Relaxed structures: Ba2ZrPbO6

A uniaxial stress strained Ba2ZrPbO6 along [111]. Positive strain is tensile. The atoms and the rest of the lattice relaxed, so that the only stress is the imposed one.

Ba2ZrPbO6 (Fm-3m), relaxed in WC (GPAW):
{"group": "Fm-3m", "cell": {"a": 8.445}, "sites": [["Ba", "8c", 0.25, 0.25, 0.25], ["O", "24e", 0, 0, 0.245], ["Pb", "4b", 0, 0, 0.5], ["Zr", "4a", 0, 0, 0]]}

Ba2ZrPbO6 (Fm-3m), relaxed in MS0 (VASP):
{"group": "Fm-3m", "cell": {"a": 8.505}, "sites": [["Ba", "8c", 0.25, 0.25, 0.25], ["O", "24e", 0, 0, 0.2449], ["Pb", "4b", 0, 0, 0.5], ["Zr", "4a", 0, 0, 0]]}

Ba2ZrPbO6 (Fm-3m), relaxed in vdW-DF-C09 (SIESTA):
{"group": "Fm-3m", "cell": {"a": 8.5}, "sites": [["Ba", "8c", 0.25, 0.25, 0.25], ["O", "24e", 0, 0, 0.244], ["Pb", "4b", 0, 0, 0.5], ["Zr", "4a", 0, 0, 0]]}

Ba2ZrPbO6 (Fm-3m), -1% uniaxial strain along [111], relaxed in r2SCAN (our DFT code):
{"group": "R-3m", "cell": {"a": 6.015, "c": 14.546}, "sites": [["Ba", "6c", 0, 0, 0.25], ["O", "18h", 0.006, 0.503, 0.2487], ["Pb", "3a", 0, 0, 0], ["Zr", "3b", 0, 0, 0.5]]}

Ba2ZrPbO6 (Fm-3m), -1% uniaxial strain along [111], relaxed in PBEsol (our DFT code):
{"group": "R-3m", "cell": {"a": 5.989, "c": 14.482}, "sites": [["Ba", "6c", 0, 0, 0.25], ["O", "18h", 0.0068, 0.5034, 0.2485], ["Pb", "3a", 0, 0, 0], ["Zr", "3b", 0, 0, 0.5]]}

Ba2ZrPbO6 (Fm-3m), -1% uniaxial strain along [111], relaxed in WC (GPAW):
{"group": "R-3m", "cell": {"a": 5.988, "c": 14.48}, "sites": [["Ba", "6c", 0, 0, 0.25], ["O", "18h", 0.0069, 0.5035, 0.2485], ["Pb", "3a", 0, 0, 0], ["Zr", "3b", 0, 0, 0.5]]}

Ba2ZrPbO6 (Fm-3m), -1% uniaxial strain along [111], relaxed in MS0 (VASP):
{"group": "R-3m", "cell": {"a": 6.03, "c": 14.584}, "sites": [["Ba", "6c", 0, 0, 0.25], ["O", "18h", 0.007, 0.5035, 0.2485], ["Pb", "3a", 0, 0, 0], ["Zr", "3b", 0, 0, 0.5]]}

Ba2ZrPbO6 (Fm-3m), -1% uniaxial strain along [111], relaxed in vdW-DF-C09 (SIESTA):
{"group": "R-3m", "cell": {"a": 6.027, "c": 14.574}, "sites": [["Ba", "6c", 0, 0, 0.25], ["O", "18h", 0.0083, 0.5041, 0.2482], ["Pb", "3a", 0, 0, 0], ["Zr", "3b", 0, 0, 0.5]]}

Ba2ZrPbO6 (Fm-3m), -0.5% uniaxial strain along [111], relaxed in r2SCAN (our DFT code):
{"group": "R-3m", "cell": {"a": 6.006, "c": 14.619}, "sites": [["Ba", "6c", 0, 0, 0.25], ["O", "18h", 0.0059, 0.503, 0.2486], ["Pb", "3a", 0, 0, 0], ["Zr", "3b", 0, 0, 0.5]]}

Ba2ZrPbO6 (Fm-3m), -0.5% uniaxial strain along [111], relaxed in PBEsol (our DFT code):
{"group": "R-3m", "cell": {"a": 5.981, "c": 14.555}, "sites": [["Ba", "6c", 0, 0, 0.25], ["O", "18h", 0.0067, 0.5033, 0.2485], ["Pb", "3a", 0, 0, 0], ["Zr", "3b", 0, 0, 0.5]]}

Ba2ZrPbO6 (Fm-3m), -0.5% uniaxial strain along [111], relaxed in WC (GPAW):
{"group": "R-3m", "cell": {"a": 5.98, "c": 14.553}, "sites": [["Ba", "6c", 0, 0, 0.25], ["O", "18h", 0.0068, 0.5034, 0.2484], ["Pb", "3a", 0, 0, 0], ["Zr", "3b", 0, 0, 0.5]]}

Ba2ZrPbO6 (Fm-3m), -0.5% uniaxial strain along [111], relaxed in MS0 (VASP):
{"group": "R-3m", "cell": {"a": 6.022, "c": 14.657}, "sites": [["Ba", "6c", 0, 0, 0.25], ["O", "18h", 0.0069, 0.5034, 0.2484], ["Pb", "3a", 0, 0, 0], ["Zr", "3b", 0, 0, 0.5]]}

Ba2ZrPbO6 (Fm-3m), -0.5% uniaxial strain along [111], relaxed in vdW-DF-C09 (SIESTA):
{"group": "R-3m", "cell": {"a": 6.019, "c": 14.648}, "sites": [["Ba", "6c", 0, 0, 0.25], ["O", "18h", 0.0082, 0.5041, 0.2481], ["Pb", "3a", 0, 0, 0], ["Zr", "3b", 0, 0, 0.5]]}

Ba2ZrPbO6 (Fm-3m), +0.5% uniaxial strain along [111], relaxed in r2SCAN (our DFT code):
{"group": "R-3m", "cell": {"a": 5.99, "c": 14.766}, "sites": [["Ba", "6c", 0, 0, 0.25], ["O", "18h", 0.0057, 0.5029, 0.2485], ["Pb", "3a", 0, 0, 0], ["Zr", "3b", 0, 0, 0.5]]}

Ba2ZrPbO6 (Fm-3m), +0.5% uniaxial strain along [111], relaxed in PBEsol (our DFT code):
{"group": "R-3m", "cell": {"a": 5.964, "c": 14.701}, "sites": [["Ba", "6c", 0, 0, 0.25], ["O", "18h", 0.0064, 0.5032, 0.2483], ["Pb", "3a", 0, 0, 0], ["Zr", "3b", 0, 0, 0.5]]}

Ba2ZrPbO6 (Fm-3m), +0.5% uniaxial strain along [111], relaxed in WC (GPAW):
{"group": "R-3m", "cell": {"a": 5.963, "c": 14.7}, "sites": [["Ba", "6c", 0, 0, 0.25], ["O", "18h", 0.0065, 0.5033, 0.2482], ["Pb", "3a", 0, 0, 0], ["Zr", "3b", 0, 0, 0.5]]}

Ba2ZrPbO6 (Fm-3m), +0.5% uniaxial strain along [111], relaxed in MS0 (VASP):
{"group": "R-3m", "cell": {"a": 6.006, "c": 14.805}, "sites": [["Ba", "6c", 0, 0, 0.25], ["O", "18h", 0.0066, 0.5033, 0.2482], ["Pb", "3a", 0, 0, 0], ["Zr", "3b", 0, 0, 0.5]]}

Ba2ZrPbO6 (Fm-3m), +0.5% uniaxial strain along [111], relaxed in vdW-DF-C09 (SIESTA):
{"group": "R-3m", "cell": {"a": 6.002, "c": 14.795}, "sites": [["Ba", "6c", 0, 0, 0.25], ["O", "18h", 0.0079, 0.5039, 0.2479], ["Pb", "3a", 0, 0, 0], ["Zr", "3b", 0, 0, 0.5]]}

Ba2ZrPbO6 (Fm-3m), +1% uniaxial strain along [111], relaxed in r2SCAN (our DFT code):
{"group": "R-3m", "cell": {"a": 5.982, "c": 14.839}, "sites": [["Ba", "6c", 0, 0, 0.25], ["O", "18h", 0.0056, 0.5028, 0.2484], ["Pb", "3a", 0, 0, 0], ["Zr", "3b", 0, 0, 0.5]]}

Ba2ZrPbO6 (Fm-3m), +1% uniaxial strain along [111], relaxed in PBEsol (our DFT code):
{"group": "R-3m", "cell": {"a": 5.955, "c": 14.775}, "sites": [["Ba", "6c", 0, 0, 0.25], ["O", "18h", 0.0063, 0.5031, 0.2482], ["Pb", "3a", 0, 0, 0], ["Zr", "3b", 0, 0, 0.5]]}

Ba2ZrPbO6 (Fm-3m), +1% uniaxial strain along [111], relaxed in WC (GPAW):
{"group": "R-3m", "cell": {"a": 5.955, "c": 14.773}, "sites": [["Ba", "6c", 0, 0, 0.25], ["O", "18h", 0.0064, 0.5032, 0.2482], ["Pb", "3a", 0, 0, 0], ["Zr", "3b", 0, 0, 0.5]]}

Ba2ZrPbO6 (Fm-3m), +1% uniaxial strain along [111], relaxed in MS0 (VASP):
{"group": "R-3m", "cell": {"a": 5.998, "c": 14.878}, "sites": [["Ba", "6c", 0, 0, 0.25], ["O", "18h", 0.0065, 0.5032, 0.2481], ["Pb", "3a", 0, 0, 0], ["Zr", "3b", 0, 0, 0.5]]}

Ba2ZrPbO6 (Fm-3m), +1% uniaxial strain along [111], relaxed in vdW-DF-C09 (SIESTA):
{"group": "R-3m", "cell": {"a": 5.994, "c": 14.869}, "sites": [["Ba", "6c", 0, 0, 0.2499], ["O", "18h", 0.0077, 0.5039, 0.2478], ["Pb", "3a", 0, 0, 0], ["Zr", "3b", 0, 0, 0.5]]}

Ba2ZrPbO6 (Fm-3m), +1% uniaxial strain along [111], other dimensions held, relaxed in r2SCAN (our DFT code):
{"group": "R-3m", "cell": {"a": 5.998, "c": 14.839}, "sites": [["Ba", "6c", 0, 0, 0.25], ["O", "18h", 0.0057, 0.5029, 0.2484], ["Pb", "3a", 0, 0, 0], ["Zr", "3b", 0, 0, 0.5]]}

Ba2ZrPbO6 (Fm-3m), +1% uniaxial strain along [111], other dimensions held, relaxed in PBEsol (our DFT code):
{"group": "R-3m", "cell": {"a": 5.972, "c": 14.775}, "sites": [["Ba", "6c", 0, 0, 0.25], ["O", "18h", 0.0064, 0.5032, 0.2482], ["Pb", "3a", 0, 0, 0], ["Zr", "3b", 0, 0, 0.5]]}

Ba2ZrPbO6 (Fm-3m), +1% uniaxial strain along [111], other dimensions held, relaxed in WC (GPAW):
{"group": "R-3m", "cell": {"a": 5.971, "c": 14.773}, "sites": [["Ba", "6c", 0, 0, 0.25], ["O", "18h", 0.0066, 0.5033, 0.2482], ["Pb", "3a", 0, 0, 0], ["Zr", "3b", 0, 0, 0.5]]}

Ba2ZrPbO6 (Fm-3m), +1% uniaxial strain along [111], other dimensions held, relaxed in MS0 (VASP):
{"group": "R-3m", "cell": {"a": 6.014, "c": 14.878}, "sites": [["Ba", "6c", 0, 0, 0.25], ["O", "18h", 0.0066, 0.5033, 0.2481], ["Pb", "3a", 0, 0, 0], ["Zr", "3b", 0, 0, 0.5]]}

Ba2ZrPbO6 (Fm-3m), +1% uniaxial strain along [111], other dimensions held, relaxed in vdW-DF-C09 (SIESTA):
{"group": "R-3m", "cell": {"a": 6.01, "c": 14.869}, "sites": [["Ba", "6c", 0, 0, 0.2499], ["O", "18h", 0.0079, 0.5039, 0.2478], ["Pb", "3a", 0, 0, 0], ["Zr", "3b", 0, 0, 0.5]]}
